Relaxed structures: Y4Pd3Ge

One point defect at a time was put into Y4Pd3Ge: Ge vacancy; Y vacancy (next to 1 Ge and 6 Pd); Pd vacancy (site 2 of 3). The perfect cell has 32 atoms. Its lattice was held, and the atoms relaxed.

Y4Pd3Ge (Pmm2), relaxed in r2SCAN:
{"group": "Pmm2", "cell": {"a": 3.9, "b": 4.339, "c": 10.714}, "sites": [["Ge", "1d", 0.5, 0.5, 0.0557], ["Pd", "1a", 0, 0, 0.7227], ["Pd", "1b", 0, 0.5, 0.5543], ["Pd", "1c", 0.5, 0, 0.2195], ["Y", "1a", 0, 0, 0.0012], ["Y", "1b", 0, 0.5, 0.2782], ["Y", "1c", 0.5, 0, 0.4989], ["Y", "1d", 0.5, 0.5, 0.7762]]}

Y4Pd3Ge (Pmm2), relaxed in PBEsol:
{"group": "Pmm2", "cell": {"a": 3.832, "b": 4.322, "c": 10.582}, "sites": [["Ge", "1d", 0.5, 0.5, 0.0572], ["Pd", "1a", 0, 0, 0.7219], ["Pd", "1b", 0, 0.5, 0.5543], ["Pd", "1c", 0.5, 0, 0.2181], ["Y", "1a", 0, 0, 0.9997], ["Y", "1b", 0, 0.5, 0.2801], ["Y", "1c", 0.5, 0, 0.4994], ["Y", "1d", 0.5, 0.5, 0.7761]]}

Y4Pd3Ge (Pmm2), relaxed in r2SCAN+D3(BJ):
{"group": "Pmm2", "cell": {"a": 3.868, "b": 4.326, "c": 10.646}, "sites": [["Ge", "1d", 0.5, 0.5, 0.0555], ["Pd", "1a", 0, 0, 0.723], ["Pd", "1b", 0, 0.5, 0.554], ["Pd", "1c", 0.5, 0, 0.2198], ["Y", "1a", 0, 0, 0.0007], ["Y", "1b", 0, 0.5, 0.2787], ["Y", "1c", 0.5, 0, 0.4988], ["Y", "1d", 0.5, 0.5, 0.7763]]}

A neutral Ge vacancy in Y4Pd3Ge (Pmm2), 32-atom cell, relaxed in r2SCAN:
{"group": "Fmm2", "cell": {"a": 8.679, "b": 15.599, "c": 21.428}, "sites": [["Ge", "4a", 0, 0, 0.8468], ["Ge", "8c", 0, 0.2443, 0.3473], ["Pd", "8b", 0.25, 0.25, 0.2654], ["Pd", "8c", 0, 0.1237, 0.5988], ["Pd", "8c", 0, 0.1255, 0.0976], ["Pd", "8d", 0.2455, 0, 0.7656], ["Pd", "16e", 0.2497, 0.1237, 0.5124], ["Y", "4a", 0, 0, 0.4932], ["Y", "4a", 0, 0, 0.9865], ["Y", "8b", 0.25, 0.25, 0.1249], ["Y", "8c", 0, 0.1236, 0.2358], ["Y", "8c", 0, 0.1278, 0.7357], ["Y", "8c", 0, 0.2478, 0.4872], ["Y", "8d", 0.2465, 0, 0.1263], ["Y", "16e", 0.2461, 0.1247, 0.8737]]}

A neutral Ge vacancy in Y4Pd3Ge (Pmm2), 32-atom cell, relaxed in PBEsol:
{"group": "Fmm2", "cell": {"a": 8.644, "b": 15.327, "c": 21.165}, "sites": [["Ge", "4a", 0, 0, 0.8463], ["Ge", "8c", 0, 0.2453, 0.3466], ["Pd", "8b", 0.25, 0.25, 0.2661], ["Pd", "8c", 0, 0.124, 0.5985], ["Pd", "8c", 0, 0.1254, 0.0978], ["Pd", "8d", 0.2448, 0, 0.7657], ["Pd", "16e", 0.2494, 0.1237, 0.513], ["Y", "4a", 0, 0, 0.492], ["Y", "4a", 0, 0, 0.9864], ["Y", "8b", 0.25, 0.25, 0.125], ["Y", "8c", 0, 0.1231, 0.2356], ["Y", "8c", 0, 0.1273, 0.7351], ["Y", "8c", 0, 0.2487, 0.487], ["Y", "8d", 0.2474, 0, 0.1259], ["Y", "16e", 0.2476, 0.1242, 0.8742]]}

A neutral Ge vacancy in Y4Pd3Ge (Pmm2), 32-atom cell, relaxed in r2SCAN+D3(BJ):
{"group": "Fmm2", "cell": {"a": 8.652, "b": 15.472, "c": 21.293}, "sites": [["Ge", "4a", 0, 0, 0.8468], ["Ge", "8c", 0, 0.2446, 0.3474], ["Pd", "8b", 0.25, 0.25, 0.2653], ["Pd", "8c", 0, 0.1237, 0.5989], ["Pd", "8c", 0, 0.1254, 0.0978], ["Pd", "8d", 0.2458, 0, 0.7655], ["Pd", "16e", 0.2495, 0.1236, 0.5123], ["Y", "4a", 0, 0, 0.4924], ["Y", "4a", 0, 0, 0.9863], ["Y", "8b", 0.25, 0.25, 0.125], ["Y", "8c", 0, 0.1234, 0.2359], ["Y", "8c", 0, 0.1277, 0.7356], ["Y", "8c", 0, 0.2481, 0.4871], ["Y", "8d", 0.2467, 0, 0.1263], ["Y", "16e", 0.247, 0.1244, 0.8739]]}

A neutral Y vacancy (next to 1 Ge and 6 Pd) in Y4Pd3Ge (Pmm2), 32-atom cell, relaxed in r2SCAN:
{"group": "Fmm2", "cell": {"a": 8.679, "b": 15.599, "c": 21.428}, "sites": [["Ge", "4a", 0, 0, 0.3488], ["Ge", "4a", 0, 0, 0.8412], ["Ge", "8c", 0, 0.2482, 0.3481], ["Pd", "8b", 0.25, 0.25, 0.2665], ["Pd", "8c", 0, 0.1212, 0.5984], ["Pd", "8c", 0, 0.1288, 0.0966], ["Pd", "8d", 0.2474, 0, 0.2638], ["Pd", "16e", 0.2498, 0.1271, 0.5144], ["Y", "4a", 0, 0, 0.4879], ["Y", "8b", 0.25, 0.25, 0.1251], ["Y", "8c", 0, 0.1247, 0.7345], ["Y", "8c", 0, 0.1263, 0.236], ["Y", "8c", 0, 0.245, 0.4874], ["Y", "8d", 0.2401, 0, 0.123], ["Y", "16e", 0.2419, 0.1235, 0.8763]]}

A neutral Y vacancy (next to 1 Ge and 6 Pd) in Y4Pd3Ge (Pmm2), 32-atom cell, relaxed in PBEsol:
{"group": "Fmm2", "cell": {"a": 8.644, "b": 15.327, "c": 21.165}, "sites": [["Ge", "4a", 0, 0, 0.3475], ["Ge", "4a", 0, 0, 0.8414], ["Ge", "8c", 0, 0.248, 0.3473], ["Pd", "8b", 0.25, 0.25, 0.2674], ["Pd", "8c", 0, 0.1215, 0.5982], ["Pd", "8c", 0, 0.1285, 0.0966], ["Pd", "8d", 0.2474, 0, 0.2647], ["Pd", "16e", 0.2497, 0.1264, 0.0146], ["Y", "4a", 0, 0, 0.4877], ["Y", "8b", 0.25, 0.25, 0.1248], ["Y", "8c", 0, 0.1248, 0.734], ["Y", "8c", 0, 0.1263, 0.2349], ["Y", "8c", 0, 0.2455, 0.4873], ["Y", "8d", 0.2407, 0, 0.1229], ["Y", "16e", 0.2422, 0.1235, 0.8771]]}

A neutral Y vacancy (next to 1 Ge and 6 Pd) in Y4Pd3Ge (Pmm2), 32-atom cell, relaxed in r2SCAN+D3(BJ):
{"group": "Fmm2", "cell": {"a": 8.652, "b": 15.472, "c": 21.293}, "sites": [["Ge", "4a", 0, 0, 0.3487], ["Ge", "4a", 0, 0, 0.8417], ["Ge", "8c", 0, 0.248, 0.3483], ["Pd", "8b", 0.25, 0.25, 0.2663], ["Pd", "8c", 0, 0.1213, 0.5984], ["Pd", "8c", 0, 0.1281, 0.0965], ["Pd", "8d", 0.2475, 0, 0.2638], ["Pd", "16e", 0.2491, 0.1258, 0.0141], ["Y", "4a", 0, 0, 0.4878], ["Y", "8b", 0.25, 0.25, 0.125], ["Y", "8c", 0, 0.1249, 0.7345], ["Y", "8c", 0, 0.1263, 0.2357], ["Y", "8c", 0, 0.245, 0.4874], ["Y", "8d", 0.2406, 0, 0.1233], ["Y", "16e", 0.2417, 0.1234, 0.8767]]}

A neutral Pd vacancy (site 2 of 3) in Y4Pd3Ge (Pmm2), 32-atom cell, relaxed in r2SCAN:
{"group": "Fmm2", "cell": {"a": 8.679, "b": 15.599, "c": 21.428}, "sites": [["Ge", "8c", 0, 0.1243, 0.2231], ["Ge", "8c", 0, 0.1251, 0.7212], ["Pd", "4a", 0, 0, 0.4728], ["Pd", "8b", 0.25, 0.25, 0.3877], ["Pd", "8c", 0, 0.25, 0.9727], ["Pd", "8d", 0.2411, 0, 0.8925], ["Pd", "16e", 0.2494, 0.1234, 0.1392], ["Y", "4a", 0, 0, 0.1141], ["Y", "4a", 0, 0, 0.6094], ["Y", "8b", 0.25, 0.25, 0.2488], ["Y", "8c", 0, 0.1239, 0.3628], ["Y", "8c", 0, 0.1248, 0.8612], ["Y", "8c", 0, 0.2493, 0.1109], ["Y", "8d", 0.2475, 0, 0.7501], ["Y", "16e", 0.2487, 0.1274, 0.4996]]}

A neutral Pd vacancy (site 2 of 3) in Y4Pd3Ge (Pmm2), 32-atom cell, relaxed in PBEsol:
{"group": "Fmm2", "cell": {"a": 8.644, "b": 15.327, "c": 21.165}, "sites": [["Ge", "8c", 0, 0.1243, 0.2223], ["Ge", "8c", 0, 0.1251, 0.7206], ["Pd", "4a", 0, 0, 0.4728], ["Pd", "8b", 0.25, 0.25, 0.3883], ["Pd", "8c", 0, 0.2492, 0.4728], ["Pd", "8d", 0.2415, 0, 0.8926], ["Pd", "16e", 0.2491, 0.1232, 0.14], ["Y", "4a", 0, 0, 0.1126], ["Y", "4a", 0, 0, 0.6085], ["Y", "8b", 0.25, 0.25, 0.2494], ["Y", "8c", 0, 0.124, 0.3628], ["Y", "8c", 0, 0.1249, 0.8613], ["Y", "8c", 0, 0.2497, 0.11], ["Y", "8d", 0.2476, 0, 0.751], ["Y", "16e", 0.2498, 0.1271, 0.4994]]}

A neutral Pd vacancy (site 2 of 3) in Y4Pd3Ge (Pmm2), 32-atom cell, relaxed in r2SCAN+D3(BJ):
{"group": "Fmm2", "cell": {"a": 8.652, "b": 15.472, "c": 21.293}, "sites": [["Ge", "8c", 0, 0.1243, 0.2232], ["Ge", "8c", 0, 0.1251, 0.7213], ["Pd", "4a", 0, 0, 0.473], ["Pd", "8b", 0.25, 0.25, 0.3876], ["Pd", "8c", 0, 0.2494, 0.4729], ["Pd", "8d", 0.2404, 0, 0.8925], ["Pd", "16e", 0.2492, 0.1233, 0.1391], ["Y", "4a", 0, 0, 0.1134], ["Y", "4a", 0, 0, 0.609], ["Y", "8b", 0.25, 0.25, 0.249], ["Y", "8c", 0, 0.1237, 0.3629], ["Y", "8c", 0, 0.1249, 0.8613], ["Y", "8c", 0, 0.2496, 0.1107], ["Y", "8d", 0.2475, 0, 0.7504], ["Y", "16e", 0.2499, 0.127, 0.9996]]}
